Relaxed structures: PbCdSSe

In PbCdSSe, every Cd atom was replaced by Mg or Zn. Each began in the structure of PbCdSSe, and the atoms and the lattice relaxed within its symmetry.

PbCdSSe (P3m1), relaxed in PBE (GPAW):
{"group": "P3m1", "cell": {"a": 4.096, "c": 7.011}, "sites": [["Cd", "1c", "2/3", "1/3", 0.0213], ["Pb", "1c", "2/3", "1/3", 0.5367], ["S", "1a", 0, 0, 0.82], ["Se", "1b", "1/3", "2/3", 0.2636]]}

PbCdSSe (P3m1), relaxed in PBEsol (CP2K):
{"group": "P3m1", "cell": {"a": 4.065, "c": 6.966}, "sites": [["Cd", "1c", "2/3", "1/3", 0.0229], ["Pb", "1c", "2/3", "1/3", 0.5376], ["S", "1a", 0, 0, 0.8205], ["Se", "1b", "1/3", "2/3", 0.2605]]}

PbMgSSe (P3m1), relaxed in PBE (GPAW):
{"group": "P3m1", "cell": {"a": 3.997, "c": 6.964}, "sites": [["Mg", "1c", "2/3", "1/3", 0.0171], ["Pb", "1c", "2/3", "1/3", 0.5347], ["S", "1a", 0, 0, 0.8338], ["Se", "1b", "1/3", "2/3", 0.256]]}

PbZnSSe (P3m1), unstable to distortion according to a learned potential, relaxed in PBE (GPAW):
{"group": "P3m1", "cell": {"a": 3.954, "c": 8.587}, "sites": [["Pb", "1c", "2/3", "1/3", 0.4981], ["S", "1a", 0, 0, 0.9009], ["Se", "1b", "1/3", "2/3", 0.309], ["Zn", "1c", "2/3", "1/3", 0.9337]]}

PbZnSSe (P3m1), unstable to distortion according to a learned potential, relaxed in r2SCAN (VASP):
{"group": "P3m1", "cell": {"a": 3.918, "c": 8.099}, "sites": [["Pb", "1c", "2/3", "1/3", 0.4988], ["S", "1a", 0, 0, 0.8996], ["Se", "1b", "1/3", "2/3", 0.2975], ["Zn", "1c", "2/3", "1/3", 0.9457]]}

PbZnSSe (P3m1), held on the lattice of PbCdSSe, relaxed in PBE (GPAW):
{"group": "P3m1", "cell": {"a": 4.096, "c": 7.011}, "sites": [["Pb", "1c", "2/3", "1/3", 0.5089], ["S", "1a", 0, 0, 0.8846], ["Se", "1b", "1/3", "2/3", 0.2787], ["Zn", "1c", "2/3", "1/3", 0.9694]]}

PbZnSSe (P3m1), held on the lattice of PbCdSSe, relaxed in PBEsol (CP2K):
{"group": "P3m1", "cell": {"a": 4.065, "c": 6.966}, "sites": [["Pb", "1c", "2/3", "1/3", 0.5099], ["S", "1a", 0, 0, 0.8841], ["Se", "1b", "1/3", "2/3", 0.2707], ["Zn", "1c", "2/3", "1/3", 0.9769]]}
